Crystal record: Na2SnCr3O8 (P63mc)

The starting structure is that of Li2Ni3SbO8 (P31c), with Ni replaced by Cr, Li replaced by Na, and Sb replaced by Sn.

VASP relaxed the atoms and the lattice in PBE+U, with PBE PAW potentials (O, Na_pv, Cr_pv, Sn_d), a 520 eV cutoff, Gaussian smearing of 0.05 eV, U = 3.7 eV on Cr d and 4×4×2 k-points along the computed cell's own vectors. r2SCAN was run once at that geometry, with no U, from the same starting spins. Its potential for Cr has the 3p shell in the core. The spins are collinear and spin–orbit coupling is left out, so no moment has an orbital part. An atom's moment is the part within a sphere round it, so the atoms' moments needn't add up to the cell's. In a test, such moments on V to Ni lay typically 0.2 to 0.4 μB from measured ordered moments. In a test, a search of spin orders like the one below ended with antiparallel spins for three in four known antiferromagnets, and with parallel ones for seven in eight ferromagnets.

Computing times, on virtual CPUs of a shared Intel Xeon server
Method | k-points | Work | Runs | Total CPU time
PBE+U (VASP) | 4×4×2 | 1 cell of 28 atoms, relaxed | 5 | 2.8 h
r2SCAN (VASP) | 4×4×2 | 1 cell of 28 atoms, fixed geometry | 1 | 45 min
A total includes any relaxation, mostly from another method's geometry, and further runs for band edges, spin states, other properties or references, whose cells and meshes can differ.

The PBE+U formation energy is against the pure elements, each relaxed by the same method but with no U on Cr. It includes the fitted corrections of Wang et al. (2021) that the Materials Project uses: −0.687 eV for each O and −1.999 eV for each Cr. In a test on known compounds, such values lay typically 0.05 eV per atom from measured enthalpies, and over 0.18 in one case of ten. It doesn't show whether the crystal is stable against other compounds.

The crystal is hexagonal, P63mc (No. 186), with a = 6.127 Å, c = 10.090 Å. These and the sites are of the conventional cell, and the computed one has 28 atoms.

Element | Site | Position | Spin moment in PBE+U (μB) | Spin moment in r2SCAN (μB)
O | 6c | 0.3367, 0.1684, 0.1077 | −0.03 | 0.00
O | 6c | 0.0535, 0.5267, 0.3352 | −0.08 | −0.03
O | 2b | 1/3, 2/3, 0.1181 | −0.09 | −0.04
O | 2a | 0, 0, 0.2822 | −0.22 | −0.18
Na | 2b | 2/3, 1/3, 0.3964 | 0.00 | 0.00
Na | 2a | 0, 0, 0.4846 | 0.00 | 0.00
Cr | 6c | 0.1725, 0.3450, 0.2161 | 2.81 | 2.70
Sn | 2b | 1/3, 2/3, 0.4958 | 0.03 | 0.04

Property | Method and value
Net spin moment of the 28-atom cell | PBE+U gives 16.00 μB, r2SCAN gives 16.00 μB
Formation energy | PBE+U gives −2.098 eV/atom
Volume | PBE+U gives 11.71 Å³ per atom

In PBE+U the state given has parallel spins, and a gap at the computed k-points. Its spins started with sizes of 4 μB on Cr. The crystal was first relaxed from a start with parallel spins, and two other patterns of signs were then tried at that geometry. The first state is the one given. The nearest other had antiparallel spins that cancel, and lay 4 meV per atom of Cr above it. So small a difference leaves the true order open. The relaxation kept the symmetry of the atoms and their starting spins. Any distortions of under 0.02 Å were then averaged out. The crystal started in the space group P31c and ended in P63mc.